Computed properties of Li2BaMg2Ga2 (R-3m)

Li2BaMg2Ga2 was derived from Li2BaMg2Si2 (R-3m) by replacing Si by Ga.

How was it computed?
Structure relaxed by PBEsol in a DFT program. Relaxed separately: the hybrid HSE06 and the machine-learned potential PET-OMAD-S.

Computing times, on virtual CPUs of a shared AMD EPYC server
Method | k-points | One run
PBEsol | 9×9×9 | 52 s on 1 CPU
r2SCAN | 9×9×9 | 85 s on 1 CPU
HSE06 | 7×7×7 | 39 s on 6 CPUs
PET-OMAD-S | n/a | under 1 s on 1 CPU
One run is the wall time to compute the 7-atom cell from scratch, at fixed geometry with those k-points, plus any analysis of its bands, orbitals and charges, which differs between methods.

The resistivity is only the part that phonons cause in a perfect, ordered crystal, by the Boltzmann equation with harmonic phonons and no thermal expansion. In tests, half of 74 compounds measured 1.1 to 2 times r2SCAN's value, or 1.2 to 2.1 times PBEsol's, in part from their defects. A quarter measured more, carbides often several times as much, and a few about a third less than was computed. The mean over directions is the inverse of the mean conductivity, and is near a polycrystal's value. HSE06 tends to make a metal's bands too wide and its moments too large, so a GGA is often nearer to measurement. The density of states is a broadened average over interpolated bands, and can be 20% or more from the value at the Fermi level itself.

What does the calculation predict?
Property | PBEsol | HSE06 | PET-OMAD-S
Formation energy (eV/atom) | −0.234 | −0.250 | −0.231
Volume per atom (Å³) | 23.56 | 24.52 | 23.59
Resistivity from phonons at 300 K (mean over directions), in μΩ cm | 47.1 | n/a | n/a
Bulk modulus (GPa) | 32 | 30 | 29
Density of states at E_F (states/eV per atom) | 0.69 | 0.48 | n/a

It has no band gap in PBEsol, and the states at the Fermi level are mainly Ga p. It has none in HSE06 either.

What is known of its stability?
At 0 K, PBEsol finds no imaginary vibration in a supercell of 448 atoms.

Where are the atoms?
The crystal is trigonal, R-3m (No. 166, hexagonal axes), with a = 4.638 Å, c = 26.557 Å. Its sites are Li 6c (0, 0, 0.4375); Mg 6c (0, 0, 0.1378); Ga 6c (0, 0, 0.2448); Ba 3a (0, 0, 0).